Orthorhombic Cd2HgZnSe4 from first principles

Cd2HgZnSe4 was built from Cd2HgZnTe4 (Amm2; itself made from CdTe by substitution) by replacing Te by Se.

We optimised the atoms and lattice with plane-wave r2SCAN in our DFT code, keeping the symmetry. We then ran the hybrid HSE06 (VASP) on the result.

Computing times, on virtual CPUs of a shared AMD EPYC server
Method | k-points | One run
r2SCAN (our DFT code) | 6×4×4 | 82 s on 1 CPU
r2SCAN+rVV10 (VASP) | 6×4×4 | not given
TASK (VASP) | 6×4×4 | not given
PBEsol0 (our DFT code) | 3×2×2 | 72 s on 1 CPU
HSE06 (VASP) | 4×2×2 | not given
One run is the wall time to compute the 8-atom cell from scratch, at fixed geometry with those k-points, plus any analysis of its bands, orbitals and charges, which differs between methods. Semilocal runs correct the energies, forces and stresses of HSE06 (VASP) for a coarse k-mesh, and a single run's time leaves them out.

Spin-orbit coupling is left out of the properties listed below, though the crystal holds Hg. For the thermal conductivity, force constants were fitted to randomly displaced supercells, with k-meshes of their own, for the phonons' Boltzmann equation with three-phonon, four-phonon and isotope scattering. The crystal is perfect, ordered and at its 0 K volume, and conduction and scattering by electrons are left out. With r2SCAN or PBEsol, half of about 90 measured crystals came within a fifth and nine in ten within a factor of 2, not counting the softest and most anharmonic, for which no value is given. Heat that tunnels between modes is added, by Wigner's formula. Where a gap was too narrow for Born charges, long-range dipole forces are left out, which in tests changed a value by up to about 10%. A random alloy can conduct several times less than an ordered one, and tens of times less if its masses differ widely. A learned potential lacks long-range dipole forces, and is typically 10 to 25% from DFT. The HSE06 k-mesh is coarse, which can put its gap about 0.05 eV off.

Orthorhombic, Amm2 (No. 38), with a = 4.253 Å, b = 8.534 Å, c = 12.071 Å
Zn 2a (0, 0, 0.0012)
Cd 4e (1/2, 0.247, 0.2500)
Se 4d (0, 0.265, 0.3806), 2b (1/2, 0, 0.6268), 2b (1/2, 0, 0.1140)
Hg 2a (0, 0, 0.4967)

Method | Band gap (eV) | Formation energy (eV/atom) | Volume per atom (Å³) | Mean lattice thermal conductivity at 300 K (W/(m K))
r2SCAN | 0.58 | −0.636 | 27.38 | 1.47
HSE06 | 1.09 | n/a | n/a | n/a

In r2SCAN the gap is direct; the valence edge is mainly Se p; the conduction edge is mainly Cd s, Se s and Hg s. Local-orbital LDA in the program CP2K disagrees on the band gap, giving 0.00 eV. LDA in the program GPAW disagrees on the band gap, giving 0.00 eV.

At 0 K, r2SCAN finds no imaginary vibration at the zone centre.